Relaxed structures: TaRuFe4

In TaRuFe4, every Ta atom was replaced by V, Nb or Hf. Each began in the structure of TaRuFe4, and the atoms and the lattice relaxed within its symmetry.

TaRuFe4 (F-43m), spin-polarized, relaxed in r2SCAN (our DFT code):
{"group": "F-43m", "cell": {"a": 6.789}, "sites": [["Fe", "16e", 0.1248, 0.1248, 0.6248], ["Ru", "4c", 0.25, 0.25, 0.25], ["Ta", "4a", 0, 0, 0]]}

TaRuFe4 (F-43m), spin-polarized, relaxed in TM (VASP):
{"group": "F-43m", "cell": {"a": 6.652}, "sites": [["Fe", "16e", 0.1246, 0.1246, 0.6246], ["Ru", "4c", 0.25, 0.25, 0.25], ["Ta", "4a", 0, 0, 0]]}

TaRuFe4 (F-43m), spin-polarized, relaxed in HSE06 (our DFT code):
{"group": "F-43m", "cell": {"a": 6.875}, "sites": [["Fe", "16e", 0.1248, 0.1248, 0.6248], ["Ru", "4c", 0.25, 0.25, 0.25], ["Ta", "4a", 0, 0, 0]]}

VRuFe4 (F-43m), spin-polarized, relaxed in PBEsol (our DFT code) (doubtful):
{"group": "F-43m", "cell": {"a": 6.478}, "sites": [["Fe", "16e", 0.125, 0.125, 0.625], ["Ru", "4c", 0.25, 0.25, 0.25], ["V", "4a", 0, 0, 0]]}

VRuFe4 (F-43m), spin-polarized, relaxed in TM (VASP) (doubtful):
{"group": "F-43m", "cell": {"a": 6.551}, "sites": [["Fe", "16e", 0.1247, 0.1247, 0.6247], ["Ru", "4c", 0.25, 0.25, 0.25], ["V", "4a", 0, 0, 0]]}

NbRuFe4 (F-43m), spin-polarized, relaxed in PBEsol (our DFT code):
{"group": "F-43m", "cell": {"a": 6.602}, "sites": [["Fe", "16e", 0.1247, 0.1247, 0.6247], ["Nb", "4a", 0, 0, 0], ["Ru", "4c", 0.25, 0.25, 0.25]]}

NbRuFe4 (F-43m), spin-polarized, relaxed in TM (VASP):
{"group": "F-43m", "cell": {"a": 6.658}, "sites": [["Fe", "16e", 0.1244, 0.1244, 0.6244], ["Nb", "4a", 0, 0, 0], ["Ru", "4c", 0.25, 0.25, 0.25]]}

HfRuFe4 (F-43m), spin-polarized, relaxed in PBEsol (our DFT code):
{"group": "F-43m", "cell": {"a": 6.723}, "sites": [["Fe", "16e", 0.124, 0.124, 0.624], ["Hf", "4a", 0, 0, 0], ["Ru", "4c", 0.25, 0.25, 0.25]]}

HfRuFe4 (F-43m), spin-polarized, relaxed in TM (VASP):
{"group": "F-43m", "cell": {"a": 6.769}, "sites": [["Fe", "16e", 0.124, 0.124, 0.624], ["Hf", "4a", 0, 0, 0], ["Ru", "4c", 0.25, 0.25, 0.25]]}

HfRuFe4 (F-43m), spin-polarized, relaxed in HSE06 (our DFT code):
{"group": "F-43m", "cell": {"a": 6.968}, "sites": [["Fe", "16e", 0.1249, 0.1249, 0.6249], ["Hf", "4a", 0, 0, 0], ["Ru", "4c", 0.25, 0.25, 0.25]]}

VRuFe4 (F-43m), held on the lattice of TaRuFe4, spin-polarized, relaxed in r2SCAN (our DFT code) (doubtful):
{"group": "F-43m", "cell": {"a": 6.789}, "sites": [["Fe", "16e", 0.1249, 0.1249, 0.6249], ["Ru", "4c", 0.25, 0.25, 0.25], ["V", "4a", 0, 0, 0]]}

VRuFe4 (F-43m), held on the lattice of TaRuFe4, spin-polarized, relaxed in PBEsol (our DFT code) (doubtful):
{"group": "F-43m", "cell": {"a": 6.599}, "sites": [["Fe", "16e", 0.1249, 0.1249, 0.6249], ["Ru", "4c", 0.25, 0.25, 0.25], ["V", "4a", 0, 0, 0]]}

VRuFe4 (F-43m), held on the lattice of TaRuFe4, spin-polarized, relaxed in TM (VASP) (doubtful):
{"group": "F-43m", "cell": {"a": 6.652}, "sites": [["Fe", "16e", 0.1245, 0.1245, 0.6245], ["Ru", "4c", 0.25, 0.25, 0.25], ["V", "4a", 0, 0, 0]]}
